Relaxed structures: AgNCO

In AgNCO, every Ag atom was replaced by Cu or Au. Each began in the structure of AgNCO, and the atoms and the lattice relaxed within its symmetry.

AuNCO (P21/m), relaxed in r2SCAN+D3(BJ) (VASP):
{"group": "P2_1/m", "cell": {"a": 3.19, "b": 5.981, "c": 6.354, "beta": 94.96}, "sites": [["Au", "2a", 0, 0, 0], ["C", "2e", 0.2538, 0.75, 0.3947], ["N", "2e", 0.0813, 0.75, 0.217], ["O", "2e", 0.4124, 0.75, 0.5693]]}

AuNCO (P21/m), relaxed in rev-vdW-DF2 (VASP):
{"group": "P2_1/m", "cell": {"a": 3.216, "b": 6.042, "c": 6.484, "beta": 94.8}, "sites": [["Au", "2a", 0, 0, 0], ["C", "2e", 0.2434, 0.75, 0.3868], ["N", "2e", 0.0759, 0.75, 0.2108], ["O", "2e", 0.3973, 0.75, 0.5594]]}

AuNCO (P21/m), relaxed in HSE06+D3 (VASP):
{"group": "P2_1/m", "cell": {"a": 3.38, "b": 6.302, "c": 6.324, "beta": 96.05}, "sites": [["Au", "2a", 0, 0, 0], ["C", "2e", 0.2552, 0.75, 0.3806], ["N", "2e", 0.093, 0.75, 0.2005], ["O", "2e", 0.4084, 0.75, 0.5556]]}

AuNCO (P21/m), held on the lattice of AgNCO, relaxed in r2SCAN+D3(BJ) (VASP):
{"group": "P2_1/m", "cell": {"a": 3.281, "b": 6.141, "c": 5.597, "beta": 92.66}, "sites": [["Au", "2a", 0, 0, 0], ["C", "2e", 0.2979, 0.25, 0.5921], ["N", "2e", 0.1302, 0.25, 0.7802], ["O", "2e", 0.4592, 0.25, 0.4082]]}

AuNCO (P21/m), held on the lattice of AgNCO, relaxed in rev-vdW-DF2 (VASP):
{"group": "P2_1/m", "cell": {"a": 3.332, "b": 6.242, "c": 5.749, "beta": 90.07}, "sites": [["Au", "2a", 0, 0, 0], ["C", "2e", 0.2907, 0.25, 0.5985], ["N", "2e", 0.1161, 0.25, 0.7848], ["O", "2e", 0.4563, 0.25, 0.4161]]}

AuNCO (P21/m), held on the lattice of AgNCO, relaxed in HSE06+D3 (VASP):
{"group": "P2_1/m", "cell": {"a": 3.505, "b": 6.504, "c": 5.631, "beta": 92.81}, "sites": [["Au", "2a", 0, 0, 0], ["C", "2e", 0.3018, 0.75, 0.3923], ["N", "2e", 0.1255, 0.75, 0.202], ["O", "2e", 0.4708, 0.75, 0.577]]}
